HfZr7N8 (P-6m2)

The starting structure is that of ZrN (P6_3/mmc), with 1/8 of the Zr replaced by Hf in one ordered arrangement.

How was it computed?
We optimised the atoms and lattice with plane-wave r2SCAN in our DFT code, keeping the symmetry. For comparison we relaxed it with PBEsol (our DFT code), the machine-learned potential MACE-MPA-0 and the hybrid HSE06 (our DFT code).

Computing times, on virtual CPUs of a shared AMD EPYC server
Method | k-points | One run
r2SCAN (our DFT code) | 12×12×2 | 1.9 min on 2 CPUs
r2SCAN (VASP) | 12×12×2 | not given
PBEsol (our DFT code) | 12×12×2 | 69 s on 1 CPU
MGGAC (VASP) | 12×12×2 | not given
r2SCAN+rVV10 (our DFT code) | 12×12×2 | 48 s on 2 CPUs
HSE06 (our DFT code) | 11×11×2 | 3 min on 8 CPUs
MACE-MPA-0 | n/a | 1.3 s on 1 CPU
One run is the wall time to compute the 16-atom cell from scratch, at fixed geometry with those k-points, plus any analysis of its bands, orbitals and charges, which differs between methods.

HSE06 tends to make a metal's bands too wide and its moments too large, so a GGA is often nearer to measurement. The density of states is a broadened average over interpolated bands, and can be 20% or more from the value at the Fermi level itself.

Where are the atoms?
data_HfZr7N8
_symmetry_space_group_name_H-M 'P-6m2'
_symmetry_Int_Tables_number 187
_cell_length_a 3.181
_cell_length_b 3.181
_cell_length_c 21.918
_cell_angle_alpha 90
_cell_angle_beta 90
_cell_angle_gamma 120
loop_
_atom_site_label
_atom_site_fract_x
_atom_site_fract_y
_atom_site_fract_z
N1 0 0 0.4389
N2 0 0 0.3132
N3 0 0 0.1879
N4 0 0 0.0626
Zr1 0.3333 0.6667 0.3756
Zr2 0.6667 0.3333 0.2504
Zr3 0.3333 0.6667 0.1252
Zr4 0.6667 0.3333 0
Hf1 0.6667 0.3333 0.5

What does the calculation predict?
Property | r2SCAN | PBEsol | MACE-MPA-0 | HSE06
Formation energy (eV/atom) | −1.898 | −1.884 | −1.706 | −1.808
Bulk modulus (GPa) | n/a | 267 | 233 | 270
Density of states within 0.4 eV of E_F (states/eV per atom) | 0.26 | 0.27 | n/a | 0.20
Shear modulus (GPa) | n/a | 161 | 141 | 165

What is known of its stability?
At 0 K, PBEsol finds no imaginary vibration at the zone centre.